Monoclinic Tl2CdSnTe3Se from first principles

Tl2CdSnTe3Se was built from Cu2CdSnTe4 (I-42m) by replacing Cu by Li, then replacing 25% of the Te by Se in an ordered pattern, then replacing Li by Tl.

We optimised the atoms and lattice with plane-wave r2SCAN in our DFT code, keeping the symmetry. For comparison we relaxed it with PBEsol (our DFT code) and the machine-learned potential PET-MAD-S 1.6.

Computing times, on virtual CPUs of a shared AMD EPYC server
Method | k-points | One run
r2SCAN (our DFT code) | 8×8×8 | 3.6 min on 2 CPUs
PBEsol (our DFT code) | 8×8×8 | 3.9 min on 1 CPU
r2SCAN+rVV10+SOC (our DFT code) | 8×8×8 | 5.5 min on 8 CPUs
HISS+SOC (our DFT code) | 4×4×4 | 4.3 min on 12 CPUs
HSE06 (VASP) | 4×4×4 | not given
PET-MAD-S 1.6 | n/a | under 1 s on 1 CPU
One run is the wall time to compute the 8-atom cell from scratch, at fixed geometry with those k-points, plus any analysis of its bands, orbitals and charges, which differs between methods.

The cell's proportions changed by 97% as it relaxed. The density of states is a broadened average over interpolated bands, and can be 20% or more from the value at the Fermi level itself.

The crystal is monoclinic (Cm). Its primitive cell in fractional coordinates:
a, b, c = 6.211, 6.273, 7.708 Å; α, β, γ = 114.43°, 114.18°, 89.04°
Tl 0.3057 0.8073 0.4855
Tl 0.8202 0.3218 0.5145
Cd 0.0478 0.0133 0
Sn 0.5318 0.5656 0
Se 0.0973 0.5764 0
Te 0.3056 0.3075 0.4817
Te 0.5677 0.0823 0
Te 0.8239 0.8258 0.5183

Property | r2SCAN | PBEsol | PET-MAD-S 1.6
Formation energy (eV/atom) | −0.310 | −0.237 | −0.347
Volume per atom (Å³) | 30.65 | 29.17 | 31.11
Bulk modulus (GPa) | n/a | n/a | 30
Density of states at E_F (states/eV per atom) | 0.37 | 0.39 | n/a
Highest phonon at Γ (cm⁻¹) | 143 | 126 | 141

It has no band gap in r2SCAN.

At 0 K, r2SCAN finds no imaginary vibration at the zone centre, though PET-MAD-S 1.6 finds a vibration that is very soft or unstable.